Relaxed structures: CoNi2Si6

Films of CoNi2Si6 with (100) faces were cut to different thicknesses. Each has the bulk's composition, and bare surfaces. Indices refer to the conventional cell of the ordered crystal (I4/mmm). On the cubic axes of the simpler crystal in which Co and Ni aren't told apart, (100) is of the type {110}. The in-plane lattice was held at the bulk's, and all atoms relaxed.

CoNi2Si6 (I4/mmm), relaxed in PBEsol (VASP):
{"group": "I4/mmm", "cell": {"a": 3.782, "c": 16.043}, "sites": [["Co", "2a", 0, 0, 0], ["Ni", "4e", 0, 0, 0.3325], ["Si", "4d", 0, 0.5, 0.25], ["Si", "8g", 0, 0.5, 0.0815]]}

The (100) surface of CoNi2Si6 (I4/mmm), 3.8 Å film, relaxed in PBEsol (VASP):
18
Lattice="16.0433 0 0 0 3.7814 0 0 0 14.8909" pbc="T T F"
Ni 2.663 1.891 6.433
Co 8.022 1.891 6.424
Ni 13.38 1.891 6.433
Si 6.652 0 6.544
Si 9.391 0 6.544
Si 1.257 0 6.589
Si 4.084 0 6.56
Si 11.959 0 6.56
Si 14.786 0 6.589
Si 1.369 1.891 8.347
Si 3.938 1.891 8.33
Si 6.764 1.891 8.302
Si 9.279 1.891 8.302
Si 12.106 1.891 8.33
Si 14.674 1.891 8.347
Co 0 0 8.467
Ni 5.358 0 8.458
Ni 10.685 0 8.458

The (100) surface of CoNi2Si6 (I4/mmm), 5.7 Å film, relaxed in PBEsol (VASP):
27
Lattice="16.0433 0 0 0 3.7814 0 0 0 16.7819" pbc="T T F"
Si 4.06 0 6.437
Si 11.983 0 6.437
Si 1.289 0 6.486
Si 6.666 0 6.502
Si 9.378 0 6.502
Si 14.754 0 6.486
Ni 2.676 1.891 6.524
Co 8.022 1.891 6.541
Ni 13.368 1.891 6.524
Co 0 0 8.391
Ni 5.325 0 8.391
Ni 10.719 0 8.391
Si 1.311 1.891 8.391
Si 3.996 1.891 8.391
Si 6.715 1.891 8.391
Si 9.328 1.891 8.391
Si 12.047 1.891 8.391
Si 14.732 1.891 8.391
Co 8.022 1.891 10.241
Si 1.289 0 10.296
Si 4.06 0 10.345
Si 6.666 0 10.28
Si 9.378 0 10.28
Si 11.983 0 10.345
Si 14.754 0 10.296
Ni 2.676 1.891 10.258
Ni 13.368 1.891 10.258

The (100) surface of CoNi2Si6 (I4/mmm), 7.6 Å film, relaxed in PBEsol (VASP):
36
Lattice="16.0433 0 0 0 3.7814 0 0 0 18.6728" pbc="T T F"
Ni 2.667 1.891 6.446
Ni 13.376 1.891 6.446
Si 1.241 0 6.477
Si 4.109 0 6.464
Si 6.637 0 6.516
Si 9.406 0 6.516
Si 11.935 0 6.464
Si 14.802 0 6.477
Co 8.022 1.891 6.497
Si 1.315 1.891 8.332
Si 3.997 1.891 8.297
Si 6.727 1.891 8.345
Si 9.317 1.891 8.345
Si 12.046 1.891 8.297
Si 14.728 1.891 8.332
Co 0 0 8.455
Ni 5.33 0 8.486
Ni 10.714 0 8.486
Ni 2.692 1.891 10.187
Co 8.022 1.891 10.217
Ni 13.351 1.891 10.187
Si 1.295 0 10.328
Si 6.707 0 10.341
Si 9.337 0 10.341
Si 14.748 0 10.328
Si 4.025 0 10.376
Si 12.019 0 10.376
Co 0 0 12.176
Ni 5.354 0 12.227
Ni 10.689 0 12.227
Si 1.385 1.891 12.156
Si 3.913 1.891 12.209
Si 6.781 1.891 12.196
Si 9.262 1.891 12.196
Si 12.13 1.891 12.209
Si 14.659 1.891 12.156
